Relaxed structures: GeSi3

A uniaxial stress strained GeSi3 along [100]. Positive strain is tensile. Indices refer to the conventional cell of the ordered crystal (P-4m2). On the cubic axes of the simpler crystal in which Si and Ge aren't told apart, [100] is of the type <110>. The atoms and the rest of the lattice relaxed, so that the only stress is the imposed one.

GeSi3 (P-4m2), relaxed in LDA (VASP):
{"group": "P-4m2", "cell": {"a": 3.869, "c": 10.925}, "sites": [["Ge", "2g", 0, 0.5, 0.3728], ["Si", "1b", 0.5, 0.5, 0], ["Si", "1c", 0.5, 0.5, 0.5], ["Si", "2e", 0, 0, 0.2449], ["Si", "2g", 0, 0.5, 0.8772]]}

GeSi3 (P-4m2), relaxed in r2SCAN-L (VASP):
{"group": "P-4m2", "cell": {"a": 3.883, "c": 10.966}, "sites": [["Ge", "2g", 0, 0.5, 0.373], ["Si", "1b", 0.5, 0.5, 0], ["Si", "1c", 0.5, 0.5, 0.5], ["Si", "2e", 0, 0, 0.2448], ["Si", "2g", 0, 0.5, 0.8773]]}

GeSi3 (P-4m2), +0.8% uniaxial strain along [100], relaxed in r2SCAN (VASP):
{"group": "Pmm2", "cell": {"a": 3.882, "b": 3.915, "c": 10.943}, "sites": [["Ge", "1b", 0, 0.5, 0.3728], ["Ge", "1c", 0.5, 0, 0.6267], ["Si", "1a", 0, 0, 0.2457], ["Si", "1a", 0, 0, 0.7549], ["Si", "1b", 0, 0.5, 0.8767], ["Si", "1c", 0.5, 0, 0.1228], ["Si", "1d", 0.5, 0.5, 0.0003], ["Si", "1d", 0.5, 0.5, 0.5002]]}

GeSi3 (P-4m2), +0.8% uniaxial strain along [100], relaxed in PBEsol (Quantum ESPRESSO):
{"group": "Pmm2", "cell": {"a": 3.878, "b": 3.911, "c": 10.924}, "sites": [["Ge", "1b", 0, 0.5, 0.3726], ["Ge", "1c", 0.5, 0, 0.6268], ["Si", "1a", 0, 0, 0.2455], ["Si", "1a", 0, 0, 0.755], ["Si", "1b", 0, 0.5, 0.8768], ["Si", "1c", 0.5, 0, 0.1227], ["Si", "1d", 0.5, 0.5, 0.0003], ["Si", "1d", 0.5, 0.5, 0.5003]]}

GeSi3 (P-4m2), +0.8% uniaxial strain along [100], relaxed in LDA (VASP):
{"group": "Pmm2", "cell": {"a": 3.867, "b": 3.9, "c": 10.892}, "sites": [["Ge", "1b", 0, 0.5, 0.3724], ["Ge", "1c", 0.5, 0, 0.627], ["Si", "1a", 0, 0, 0.2451], ["Si", "1a", 0, 0, 0.7554], ["Si", "1b", 0, 0.5, 0.877], ["Si", "1c", 0.5, 0, 0.1225], ["Si", "1d", 0.5, 0.5, 0.0003], ["Si", "1d", 0.5, 0.5, 0.5003]]}

GeSi3 (P-4m2), +0.8% uniaxial strain along [100], relaxed in r2SCAN-L (VASP):
{"group": "Pmm2", "cell": {"a": 3.881, "b": 3.914, "c": 10.935}, "sites": [["Ge", "1b", 0, 0.5, 0.3728], ["Ge", "1c", 0.5, 0, 0.6267], ["Si", "1a", 0, 0, 0.245], ["Si", "1a", 0, 0, 0.7555], ["Si", "1b", 0, 0.5, 0.877], ["Si", "1c", 0.5, 0, 0.1225], ["Si", "1d", 0.5, 0.5, 0.0002], ["Si", "1d", 0.5, 0.5, 0.5003]]}

GeSi3 (P-4m2), +1.6% uniaxial strain along [100], relaxed in r2SCAN (VASP):
{"group": "Pmm2", "cell": {"a": 3.881, "b": 3.946, "c": 10.913}, "sites": [["Ge", "1b", 0, 0.5, 0.3724], ["Ge", "1c", 0.5, 0, 0.6265], ["Si", "1a", 0, 0, 0.2458], ["Si", "1a", 0, 0, 0.7552], ["Si", "1b", 0, 0.5, 0.8765], ["Si", "1c", 0.5, 0, 0.1225], ["Si", "1d", 0.5, 0.5, 0.0005], ["Si", "1d", 0.5, 0.5, 0.5005]]}

GeSi3 (P-4m2), +1.6% uniaxial strain along [100], relaxed in PBEsol (Quantum ESPRESSO):
{"group": "Pmm2", "cell": {"a": 3.877, "b": 3.942, "c": 10.891}, "sites": [["Ge", "1b", 0, 0.5, 0.3723], ["Ge", "1c", 0.5, 0, 0.6265], ["Si", "1a", 0, 0, 0.2458], ["Si", "1a", 0, 0, 0.7553], ["Si", "1b", 0, 0.5, 0.8766], ["Si", "1c", 0.5, 0, 0.1224], ["Si", "1d", 0.5, 0.5, 0.0006], ["Si", "1d", 0.5, 0.5, 0.5005]]}

GeSi3 (P-4m2), +1.6% uniaxial strain along [100], relaxed in LDA (VASP):
{"group": "Pmm2", "cell": {"a": 3.866, "b": 3.931, "c": 10.859}, "sites": [["Ge", "1b", 0, 0.5, 0.3721], ["Ge", "1c", 0.5, 0, 0.6267], ["Si", "1a", 0, 0, 0.2454], ["Si", "1a", 0, 0, 0.7558], ["Si", "1b", 0, 0.5, 0.8767], ["Si", "1c", 0.5, 0, 0.1222], ["Si", "1d", 0.5, 0.5, 0.0006], ["Si", "1d", 0.5, 0.5, 0.5005]]}

GeSi3 (P-4m2), +1.6% uniaxial strain along [100], relaxed in r2SCAN-L (VASP):
{"group": "Pmm2", "cell": {"a": 3.879, "b": 3.945, "c": 10.902}, "sites": [["Ge", "1b", 0, 0.5, 0.3725], ["Ge", "1c", 0.5, 0, 0.6265], ["Si", "1a", 0, 0, 0.2452], ["Si", "1a", 0, 0, 0.7558], ["Si", "1b", 0, 0.5, 0.8768], ["Si", "1c", 0.5, 0, 0.1222], ["Si", "1d", 0.5, 0.5, 0.0005], ["Si", "1d", 0.5, 0.5, 0.5005]]}

GeSi3 (P-4m2), +2.4% uniaxial strain along [100], relaxed in r2SCAN (VASP):
{"group": "Pmm2", "cell": {"a": 3.88, "b": 3.977, "c": 10.882}, "sites": [["Ge", "1b", 0, 0.5, 0.3722], ["Ge", "1c", 0.5, 0, 0.6262], ["Si", "1a", 0, 0, 0.2461], ["Si", "1a", 0, 0, 0.7555], ["Si", "1b", 0, 0.5, 0.8763], ["Si", "1c", 0.5, 0, 0.1223], ["Si", "1d", 0.5, 0.5, 0.0008], ["Si", "1d", 0.5, 0.5, 0.5007]]}

GeSi3 (P-4m2), +2.4% uniaxial strain along [100], relaxed in PBEsol (Quantum ESPRESSO):
{"group": "Pmm2", "cell": {"a": 3.875, "b": 3.973, "c": 10.857}, "sites": [["Ge", "1b", 0, 0.5, 0.372], ["Ge", "1c", 0.5, 0, 0.6262], ["Si", "1a", 0, 0, 0.246], ["Si", "1a", 0, 0, 0.7557], ["Si", "1b", 0, 0.5, 0.8763], ["Si", "1c", 0.5, 0, 0.1221], ["Si", "1d", 0.5, 0.5, 0.0009], ["Si", "1d", 0.5, 0.5, 0.5008]]}

GeSi3 (P-4m2), +2.4% uniaxial strain along [100], relaxed in LDA (VASP):
{"group": "Pmm2", "cell": {"a": 3.864, "b": 3.962, "c": 10.824}, "sites": [["Ge", "1b", 0, 0.5, 0.3718], ["Ge", "1c", 0.5, 0, 0.6264], ["Si", "1a", 0, 0, 0.2456], ["Si", "1a", 0, 0, 0.7561], ["Si", "1b", 0, 0.5, 0.8765], ["Si", "1c", 0.5, 0, 0.1219], ["Si", "1d", 0.5, 0.5, 0.0009], ["Si", "1d", 0.5, 0.5, 0.5008]]}

GeSi3 (P-4m2), +2.4% uniaxial strain along [100], relaxed in r2SCAN-L (VASP):
{"group": "Pmm2", "cell": {"a": 3.878, "b": 3.976, "c": 10.869}, "sites": [["Ge", "1b", 0, 0.5, 0.3722], ["Ge", "1c", 0.5, 0, 0.6263], ["Si", "1a", 0, 0, 0.2454], ["Si", "1a", 0, 0, 0.7561], ["Si", "1b", 0, 0.5, 0.8766], ["Si", "1c", 0.5, 0, 0.1219], ["Si", "1d", 0.5, 0.5, 0.0007], ["Si", "1d", 0.5, 0.5, 0.5008]]}

GeSi3 (P-4m2), +2.4% uniaxial strain along [100], other dimensions held, relaxed in r2SCAN (VASP):
{"group": "Pmm2", "cell": {"a": 3.884, "b": 3.977, "c": 10.974}, "sites": [["Ge", "1b", 0, 0.5, 0.3722], ["Ge", "1c", 0.5, 0, 0.6262], ["Si", "1a", 0, 0, 0.246], ["Si", "1a", 0, 0, 0.7554], ["Si", "1b", 0, 0.5, 0.8764], ["Si", "1c", 0.5, 0, 0.1224], ["Si", "1d", 0.5, 0.5, 0.0007], ["Si", "1d", 0.5, 0.5, 0.5007]]}

GeSi3 (P-4m2), +2.4% uniaxial strain along [100], other dimensions held, relaxed in PBEsol (Quantum ESPRESSO):
{"group": "Pmm2", "cell": {"a": 3.88, "b": 3.973, "c": 10.957}, "sites": [["Ge", "1b", 0, 0.5, 0.3721], ["Ge", "1c", 0.5, 0, 0.6263], ["Si", "1a", 0, 0, 0.246], ["Si", "1a", 0, 0, 0.7555], ["Si", "1b", 0, 0.5, 0.8764], ["Si", "1c", 0.5, 0, 0.1222], ["Si", "1d", 0.5, 0.5, 0.0008], ["Si", "1d", 0.5, 0.5, 0.5007]]}

GeSi3 (P-4m2), +2.4% uniaxial strain along [100], other dimensions held, relaxed in LDA (VASP):
{"group": "Pmm2", "cell": {"a": 3.869, "b": 3.962, "c": 10.926}, "sites": [["Ge", "1b", 0, 0.5, 0.3719], ["Ge", "1c", 0.5, 0, 0.6265], ["Si", "1a", 0, 0, 0.2456], ["Si", "1a", 0, 0, 0.756], ["Si", "1b", 0, 0.5, 0.8766], ["Si", "1c", 0.5, 0, 0.122], ["Si", "1d", 0.5, 0.5, 0.0008], ["Si", "1d", 0.5, 0.5, 0.5007]]}

GeSi3 (P-4m2), +2.4% uniaxial strain along [100], other dimensions held, relaxed in r2SCAN-L (VASP):
{"group": "Pmm2", "cell": {"a": 3.883, "b": 3.976, "c": 10.966}, "sites": [["Ge", "1b", 0, 0.5, 0.3723], ["Ge", "1c", 0.5, 0, 0.6263], ["Si", "1a", 0, 0, 0.2454], ["Si", "1a", 0, 0, 0.756], ["Si", "1b", 0, 0.5, 0.8766], ["Si", "1c", 0.5, 0, 0.122], ["Si", "1d", 0.5, 0.5, 0.0007], ["Si", "1d", 0.5, 0.5, 0.5007]]}
